Relaxed structures: Fe4CoPd2Ni

One point defect at a time was put into Fe4CoPd2Ni: Fe vacancy; Ni vacancy; N interstitial. The perfect cell has 32 atoms. Its lattice was held, and the atoms relaxed.

Fe4CoPd2Ni (P4/mmm), spin-polarized, relaxed in r2SCAN:
{"group": "P4/mmm", "cell": {"a": 5.29, "c": 3.596}, "sites": [["Co", "1d", 0.5, 0.5, 0.5], ["Fe", "4j", 0.2502, 0.2502, 0], ["Ni", "1b", 0, 0, 0.5], ["Pd", "2e", 0, 0.5, 0.5]]}

A neutral Fe vacancy in Fe4CoPd2Ni (P4/mmm), 32-atom cell, spin-polarized, relaxed in r2SCAN:
{"group": "Fmm2", "cell": {"a": 7.192, "b": 14.962, "c": 14.962}, "sites": [["Co", "8b", 0.25, 0.25, 0.0018], ["Co", "8d", 0.2331, 0, 0.2506], ["Fe", "4a", 0, 0, 0.3813], ["Fe", "4a", 0, 0, 0.6243], ["Fe", "4a", 0, 0, 0.8667], ["Fe", "8c", 0, 0.1204, 0.7464], ["Fe", "8c", 0, 0.1211, 0.5036], ["Fe", "8c", 0, 0.1269, 0.254], ["Fe", "8c", 0, 0.1289, 0.9971], ["Fe", "8c", 0, 0.2393, 0.6251], ["Fe", "8c", 0, 0.2497, 0.3749], ["Ni", "8b", 0.25, 0.25, 0.2489], ["Ni", "8d", 0.2369, 0, 0.9983], ["Pd", "16e", 0.2288, 0.1201, 0.1251], ["Pd", "16e", 0.249, 0.1254, 0.875]]}

A neutral Fe vacancy in Fe4CoPd2Ni (P4/mmm), 32-atom cell, spin-polarized, relaxed in PBEsol:
{"group": "Fmm2", "cell": {"a": 7.282, "b": 14.535, "c": 14.535}, "sites": [["Co", "8b", 0.25, 0.25, 0.0015], ["Co", "8d", 0.2456, 0, 0.2508], ["Fe", "4a", 0, 0, 0.3765], ["Fe", "4a", 0, 0, 0.6249], ["Fe", "4a", 0, 0, 0.8727], ["Fe", "8c", 0, 0.121, 0.7489], ["Fe", "8c", 0, 0.1251, 0.5015], ["Fe", "8c", 0, 0.1253, 0.2515], ["Fe", "8c", 0, 0.1273, 0.9991], ["Fe", "8c", 0, 0.2445, 0.6242], ["Fe", "8c", 0, 0.2496, 0.876], ["Ni", "8b", 0.25, 0.25, 0.2487], ["Ni", "8d", 0.2483, 0, 0.4978], ["Pd", "16e", 0.2388, 0.1206, 0.1251], ["Pd", "16e", 0.2499, 0.1259, 0.3749]]}

A neutral Ni vacancy in Fe4CoPd2Ni (P4/mmm), 32-atom cell, spin-polarized, relaxed in r2SCAN:
{"group": "I4/mmm", "cell": {"a": 10.579, "c": 7.192}, "sites": [["Co", "8h", 0.2495, 0.2495, 0], ["Fe", "16k", 0.1253, 0.3747, 0.25], ["Fe", "16m", 0.125, 0.125, 0.2478], ["Ni", "2b", 0, 0, 0.5], ["Ni", "4c", 0, 0.5, 0], ["Pd", "8i", 0, 0.2492, 0], ["Pd", "8j", 0, 0.2497, 0.5]]}

A neutral Ni vacancy in Fe4CoPd2Ni (P4/mmm), 32-atom cell, spin-polarized, relaxed in PBEsol:
{"group": "I4/mmm", "cell": {"a": 10.278, "c": 7.282}, "sites": [["Co", "8h", 0.2494, 0.2494, 0], ["Fe", "16k", 0.126, 0.374, 0.25], ["Fe", "16m", 0.1273, 0.1273, 0.2514], ["Ni", "2b", 0, 0, 0.5], ["Ni", "4c", 0, 0.5, 0], ["Pd", "8i", 0, 0.2456, 0], ["Pd", "8j", 0, 0.2504, 0.5]]}

A neutral N interstitial in Fe4CoPd2Ni (P4/mmm), 32-atom cell, spin-polarized, relaxed in r2SCAN:
{"group": "I4/mmm", "cell": {"a": 10.579, "c": 7.192}, "sites": [["Co", "4d", 0, 0.5, 0.25], ["Co", "4e", 0, 0, 0.2852], ["Fe", "8h", 0.13, 0.13, 0.5], ["Fe", "8h", 0.1305, 0.1305, 0], ["Fe", "16l", 0.1222, 0.3769, 0], ["N", "2a", 0, 0, 0], ["Ni", "8f", 0.25, 0.25, 0.25], ["Pd", "16n", 0, 0.2503, 0.2512]]}

A neutral N interstitial in Fe4CoPd2Ni (P4/mmm), 32-atom cell, spin-polarized, relaxed in PBEsol:
{"group": "I4/mmm", "cell": {"a": 10.278, "c": 7.282}, "sites": [["Co", "4d", 0, 0.5, 0.25], ["Co", "4e", 0, 0, 0.2572], ["Fe", "8h", 0.1243, 0.1243, 0.5], ["Fe", "8h", 0.1303, 0.1303, 0], ["Fe", "16l", 0.1231, 0.3765, 0], ["N", "2a", 0, 0, 0], ["Ni", "8f", 0.25, 0.25, 0.25], ["Pd", "16n", 0, 0.2511, 0.2518]]}
